Relaxed structures: Y4PdCu2Zn

The outermost plane of Cu on both faces of a (11-20) film of Y4PdCu2Zn was replaced by Li, Ag or Au. The film has 24 atoms in its cell. They relaxed, at the in-plane lattice that an earlier step gave it.

A (11-20) film of Y4PdCu2Zn, about 7 Å thick ({110} on the underlying cubic axes), relaxed in PBEsol:
24
Lattice="8.4807 -0.0001 0 -2.8191 7.9862 0 0 0 17.8898" pbc="T T F"
Zn 4.24 0 6.504
Y 7.109 1.049 6.486
Y 4.287 3.031 6.497
Y 1.375 4.955 6.497
Y -1.447 6.937 6.486
Cu 1.498 1.967 6.743
Cu 4.164 6.019 6.743
Pd -1.41 3.993 6.766
Pd 0 0 8.945
Y 2.82 0.951 8.945
Cu 5.558 2.015 8.945
Y 0 2.967 8.945
Zn 2.831 3.993 8.945
Y 5.662 5.019 8.945
Cu 0.104 5.971 8.945
Y 2.841 7.035 8.945
Cu 1.498 1.967 11.147
Pd -1.41 3.993 11.124
Cu 4.164 6.019 11.147
Zn 4.24 0 11.386
Y 7.109 1.049 11.404
Y 4.287 3.031 11.393
Y 1.375 4.955 11.393
Y -1.447 6.937 11.404

A (11-20) film of Y4PdCu2Zn, about 7 Å thick ({110} on the underlying cubic axes), with Li for the outermost Cu, spin-polarized, relaxed in PBEsol:
24
Lattice="8.4807 -0.0001 0 -2.8191 7.9862 0 0 0 17.9184" pbc="T T F"
Li 1.615 1.858 5.846
Li 4.047 6.128 5.846
Zn 4.24 0 6.548
Y 7.079 1.125 6.645
Y 4.37 3.034 6.558
Y 1.291 4.952 6.558
Y -1.417 6.861 6.645
Pd -1.41 3.993 6.734
Pd 0 0 8.959
Y 2.794 0.985 8.959
Cu 5.493 1.951 8.959
Y 0.03 2.992 8.959
Zn 2.831 3.993 8.959
Y 5.632 4.994 8.959
Cu 0.169 6.036 8.959
Y 2.868 7.001 8.959
Pd -1.41 3.993 11.185
Y 7.079 1.125 11.274
Y -1.417 6.861 11.274
Zn 4.24 0 11.37
Y 4.37 3.034 11.36
Y 1.291 4.952 11.36
Li 1.615 1.858 12.073
Li 4.047 6.128 12.073

A (11-20) film of Y4PdCu2Zn, about 7 Å thick ({110} on the underlying cubic axes), with Ag for the outermost Cu, relaxed in PBEsol:
24
Lattice="8.4807 -0.0001 0 -2.8191 7.9862 0 0 0 17.9184" pbc="T T F"
Zn 4.24 0 6.475
Y 7.083 1.079 6.465
Y 4.333 3.016 6.483
Y 1.328 4.97 6.483
Y -1.421 6.907 6.465
Ag 1.52 1.945 6.584
Ag 4.142 6.041 6.584
Pd -1.41 3.993 6.772
Pd 0 0 8.959
Y 2.851 0.912 8.959
Cu 5.564 2.024 8.959
Y -0.022 2.963 8.959
Zn 2.831 3.993 8.959
Y 5.684 5.023 8.959
Cu 0.097 5.962 8.959
Y 2.811 7.074 8.959
Pd -1.41 3.993 11.147
Ag 1.52 1.945 11.335
Ag 4.142 6.041 11.335
Zn 4.24 0 11.444
Y 4.333 3.016 11.436
Y 1.328 4.97 11.436
Y 7.083 1.079 11.453
Y -1.421 6.907 11.453

A (11-20) film of Y4PdCu2Zn, about 7 Å thick ({110} on the underlying cubic axes), with Au for the outermost Cu, relaxed in PBEsol:
24
Lattice="8.4807 -0.0001 0 -2.8191 7.9862 0 0 0 17.9184" pbc="T T F"
Y 7.103 1.06 6.441
Y -1.442 6.926 6.441
Zn 4.24 0 6.468
Y 4.301 3.032 6.464
Y 1.361 4.954 6.464
Au 1.504 1.952 6.663
Au 4.158 6.034 6.663
Pd -1.41 3.993 6.776
Pd 0 0 8.959
Y 2.852 0.916 8.959
Cu 5.571 2.033 8.959
Y -0.024 2.965 8.959
Zn 2.831 3.993 8.959
Y 5.685 5.021 8.959
Cu 0.09 5.953 8.959
Y 2.809 7.07 8.959
Pd -1.41 3.993 11.143
Au 1.504 1.952 11.255
Au 4.158 6.034 11.255
Zn 4.24 0 11.45
Y 7.103 1.06 11.477
Y 4.301 3.032 11.454
Y 1.361 4.954 11.454
Y -1.442 6.926 11.477
